Relaxed structures: Mn2PtPdNi2

In Mn2PtPdNi2 at 4 GPa, every Pt atom was replaced by Co or Cu. Each began in the structure of Mn2PtPdNi2, and the atoms and the lattice relaxed at 4 GPa within its symmetry.

Mn2PtPdNi2 (P4/mmm), at 4 GPa, spin-polarized, relaxed in r2SCAN:
{"group": "P4/mmm", "cell": {"a": 2.771, "c": 10.266}, "sites": [["Mn", "2g", 0, 0, 0.3201], ["Ni", "2h", 0.5, 0.5, 0.1685], ["Pd", "1d", 0.5, 0.5, 0.5], ["Pt", "1a", 0, 0, 0]]}

Mn2PtPdNi2 (P4/mmm), at 4 GPa, spin-polarized, relaxed in PBEsol:
{"group": "P4/mmm", "cell": {"a": 2.75, "c": 10.044}, "sites": [["Mn", "2g", 0, 0, 0.3204], ["Ni", "2h", 0.5, 0.5, 0.1723], ["Pd", "1d", 0.5, 0.5, 0.5], ["Pt", "1a", 0, 0, 0]]}

Mn2PtPdNi2 (P4/mmm), at 4 GPa, spin-polarized, relaxed in HSE06:
{"group": "P4/mmm", "cell": {"a": 2.872, "c": 9.903}, "sites": [["Mn", "2g", 0, 0, 0.3204], ["Ni", "2h", 0.5, 0.5, 0.1648], ["Pd", "1d", 0.5, 0.5, 0.5], ["Pt", "1a", 0, 0, 0]]}

Mn2CoPdNi2 (P4/mmm), at 4 GPa, spin-polarized, relaxed in r2SCAN:
{"group": "P4/mmm", "cell": {"a": 2.721, "c": 10.061}, "sites": [["Co", "1a", 0, 0, 0], ["Mn", "2g", 0, 0, 0.3121], ["Ni", "2h", 0.5, 0.5, 0.1499], ["Pd", "1d", 0.5, 0.5, 0.5]]}

Mn2CoPdNi2 (P4/mmm), at 4 GPa, spin-polarized, relaxed in PBEsol:
{"group": "P4/mmm", "cell": {"a": 2.663, "c": 10.07}, "sites": [["Co", "1a", 0, 0, 0], ["Mn", "2g", 0, 0, 0.3134], ["Ni", "2h", 0.5, 0.5, 0.1522], ["Pd", "1d", 0.5, 0.5, 0.5]]}

Mn2CuPdNi2 (P4/mmm), at 4 GPa, spin-polarized, relaxed in r2SCAN:
{"group": "P4/mmm", "cell": {"a": 2.95, "c": 8.551}, "sites": [["Cu", "1a", 0, 0, 0], ["Mn", "2g", 0, 0, 0.3087], ["Ni", "2h", 0.5, 0.5, 0.1509], ["Pd", "1d", 0.5, 0.5, 0.5]]}

Mn2CuPdNi2 (P4/mmm), at 4 GPa, spin-polarized, relaxed in PBEsol:
{"group": "P4/mmm", "cell": {"a": 2.943, "c": 8.289}, "sites": [["Cu", "1a", 0, 0, 0], ["Mn", "2g", 0, 0, 0.3083], ["Ni", "2h", 0.5, 0.5, 0.1556], ["Pd", "1d", 0.5, 0.5, 0.5]]}

Mn2CuPdNi2 (P4/mmm), at 4 GPa, spin-polarized, relaxed in HSE06:
{"group": "P4/mmm", "cell": {"a": 2.999, "c": 8.588}, "sites": [["Cu", "1a", 0, 0, 0], ["Mn", "2g", 0, 0, 0.3099], ["Ni", "2h", 0.5, 0.5, 0.1511], ["Pd", "1d", 0.5, 0.5, 0.5]]}
